Computed properties of TaTi2Mo9 (Immm)

TaTi2Mo9 was modelled from NbMo3 (Fm-3m) by replacing Nb by Ta, then replacing 66.7% of the Ta by Ti in an ordered pattern.

We optimised the atoms and lattice with plane-wave r2SCAN, keeping the symmetry. For comparison we relaxed it with PBEsol and the machine-learned potential PET-OMat-S.

Computing times, on virtual CPUs of a shared AMD EPYC server
Method | k-points | One run
r2SCAN | 7×7×7 | 1.9 min on 1 CPU
PBEsol | 7×7×7 | 68 s on 1 CPU
r2SCAN+SOC | 7×7×7 | 96 s on 4 CPUs
PET-OMat-S | n/a | under 1 s on 1 CPU
One run is the wall time to compute the 12-atom cell from scratch, at fixed geometry with those k-points, plus any analysis of its bands, orbitals and charges, which differs between methods.

The density of states is a broadened average over interpolated bands, and can be 20% or more from the value at the Fermi level itself.

Property | Method and value
Formation energy (eV/atom) | r2SCAN gives −0.118, PBEsol gives −0.128, PET-OMat-S gives −0.113
Volume per atom (Å³) | r2SCAN gives 15.75, PBEsol gives 15.42, PET-OMat-S gives 15.91
Bulk modulus (GPa) | PBEsol gives 246, PET-OMat-S gives 222
Density of states within 0.4 eV of E_F (states/eV per atom) | r2SCAN gives 0.68, PBEsol gives 0.68
Shear modulus (GPa) | PBEsol gives 89, PET-OMat-S gives 72
Debye temperature from elasticity (K) | PBEsol gives 397, PET-OMat-S gives 359

It has no band gap in r2SCAN, and the states at the Fermi level are mainly Mo d.

At 0 K, r2SCAN finds no imaginary vibration at the zone centre. Its r2SCAN energy of mixing from TaMo3 and TiMo3 in the Fm-3m structure is −3 meV/atom.

data_TaTi2Mo9
_symmetry_space_group_name_H-M 'Immm'
_symmetry_Int_Tables_number 71
_cell_length_a 4.467
_cell_length_b 6.317
_cell_length_c 13.395
_cell_angle_alpha 90
_cell_angle_beta 90
_cell_angle_gamma 90
loop_
_atom_site_label
_atom_site_fract_x
_atom_site_fract_y
_atom_site_fract_z
Ti1 0 0 0.3332
Ta1 0 0 0
Mo1 0 0.5 0
Mo2 0.5 0 0.1676
Mo3 0 0.2508 0.1672
Mo4 0 0.2487 0.5